Relaxed structures: ZrTi3O8

Biaxial strain was applied to ZrTi3O8 in the (010) plane. Positive strain is tensile. Indices refer to the conventional cell of the ordered crystal (Cmmm). On the tetragonal axes of the simpler crystal in which Ti and Zr aren't told apart, (010) is of the type {110}. The atoms and the rest of the lattice relaxed, so that the only stress is the imposed one.

ZrTi3O8 (Cmmm), -0.8% biaxial strain in the (010) plane, relaxed in PBE (VASP):
{"group": "Cmmm", "cell": {"a": 6.576, "b": 6.705, "c": 6.052}, "sites": [["O", "4i", 0, 0.3137, 0], ["O", "4j", 0, 0.3057, 0.5], ["O", "8o", 0.2001, 0, 0.2652], ["Ti", "2d", 0, 0, 0.5], ["Ti", "4l", 0, 0.5, 0.2557], ["Zr", "2a", 0, 0, 0]]}

ZrTi3O8 (Cmmm), -1.6% biaxial strain in the (010) plane, relaxed in PBE (VASP):
{"group": "Cmmm", "cell": {"a": 6.523, "b": 6.723, "c": 6.004}, "sites": [["O", "4i", 0, 0.3131, 0], ["O", "4j", 0, 0.3051, 0.5], ["O", "8o", 0.2006, 0, 0.2653], ["Ti", "2d", 0, 0, 0.5], ["Ti", "4l", 0, 0.5, 0.2555], ["Zr", "2a", 0, 0, 0]]}

ZrTi3O8 (Cmmm), -2.4% biaxial strain in the (010) plane, relaxed in PBE (VASP):
{"group": "Cmmm", "cell": {"a": 6.47, "b": 6.741, "c": 5.955}, "sites": [["O", "4i", 0, 0.3126, 0], ["O", "4j", 0, 0.3044, 0.5], ["O", "8o", 0.2011, 0, 0.2655], ["Ti", "2d", 0, 0, 0.5], ["Ti", "4l", 0, 0.5, 0.2553], ["Zr", "2a", 0, 0, 0]]}

ZrTi3O8 (Cmmm), -2.4% biaxial strain in the (010) plane, other dimensions held, relaxed in PBE (VASP):
{"group": "Cmmm", "cell": {"a": 6.47, "b": 6.688, "c": 5.955}, "sites": [["O", "4i", 0, 0.3126, 0], ["O", "4j", 0, 0.3039, 0.5], ["O", "8o", 0.2014, 0, 0.2654], ["Ti", "2d", 0, 0, 0.5], ["Ti", "4l", 0, 0.5, 0.2553], ["Zr", "2a", 0, 0, 0]]}
